Computed properties of Ti3Mn4Cr (Im-3m)

This crystal was modelled from V3Cr5 (Im-3m) by replacing V by Ti, then replacing 80% of the Cr by Mn in an ordered pattern.

Structure relaxed by PBEsol in the program VASP. Also run on that structure: LDA (Quantum ESPRESSO). Relaxed separately: the machine-learned potential MACE-MPA-0.

Computing times, on virtual CPUs of a shared Intel Xeon server
Method | k-points | One run
PBEsol (VASP) | 10×10×10 | not given
LDA (Quantum ESPRESSO) | 10×10×10 | 5.6 min on 4 CPUs
mTASK (VASP) | 10×10×10 | not given
r2SCAN (VASP) | 10×10×10 | not given
MACE-MPA-0 | n/a | under 1 s on 1 CPU
One run is the wall time to compute the 8-atom cell from scratch, at fixed geometry with those k-points, plus any analysis of its bands, orbitals and charges, which differs between methods.

The formation energy's elemental references include antiferromagnetic fcc Mn. The density of states is a broadened average over interpolated bands, and can be 20% or more from the value at the Fermi level itself. The spins were started parallel, and another order may lie lower. A review of the runs doubts the spin moment per atom from LDA (Quantum ESPRESSO), as the smearing may have much effect on the result.

data_Ti3Mn4Cr
_symmetry_space_group_name_H-M 'Im-3m'
_symmetry_Int_Tables_number 229
_cell_length_a 5.788
_cell_length_b 5.788
_cell_length_c 5.788
_cell_angle_alpha 90
_cell_angle_beta 90
_cell_angle_gamma 90
loop_
_atom_site_label
_atom_site_fract_x
_atom_site_fract_y
_atom_site_fract_z
Ti1 0 0 0.5
Cr1 0 0 0
Mn1 0.25 0.25 0.25

At 0 K, MACE-MPA-0 finds no imaginary vibration in a supercell of 64 atoms. Its PBEsol energy of mixing from Ti3Cr5 and Ti3Mn5 in the Im-3m structure is −80 meV/atom.

Property | PBEsol | MACE-MPA-0 | LDA
Formation energy (eV/atom) | −0.247 | −0.231 | n/a
Spin moment per atom (μB) | 0.11 | n/a | 0.00
Volume per atom (Å³) | 12.12 | 12.80 | n/a
Bulk modulus (GPa) | n/a | 189 | n/a
Density of states within 0.4 eV of E_F (states/eV per atom) | 0.82 | n/a | 0.79

It has no band gap in PBEsol, and the states at the Fermi level are mainly Mn d.